Relaxed structures: NiSi

Films of NiSi with (001) faces were cut to different thicknesses. Each has the bulk's composition, and bare surfaces. The in-plane lattice was held at the bulk's, and all atoms relaxed.

The (001) surface of NiSi (Pnma), 14.0 Å film, relaxed in PBE (VASP):
20
Lattice="5.1433 0 0 0 3.3914 0 0 0 26.0475" pbc="T T F"
Si 4.173 2.544 6.712
Ni 2.678 0.848 7.155
Ni 0.06 0.848 7.786
Si 1.637 2.544 8.283
Si 3.512 0.848 9.318
Ni 5.102 2.544 9.874
Ni 2.519 2.544 10.561
Si 0.913 0.848 11.142
Si 4.214 2.544 12.096
Ni 2.605 0.848 12.687
Ni 0.033 0.848 13.36
Si 1.642 2.544 13.951
Si 3.484 0.848 14.906
Ni 5.09 2.544 15.487
Ni 2.531 2.544 16.174
Si 0.94 0.848 16.73
Si 4.209 2.544 17.765
Ni 2.632 0.848 18.262
Ni 0.106 0.848 18.893
Si 1.601 2.544 19.335
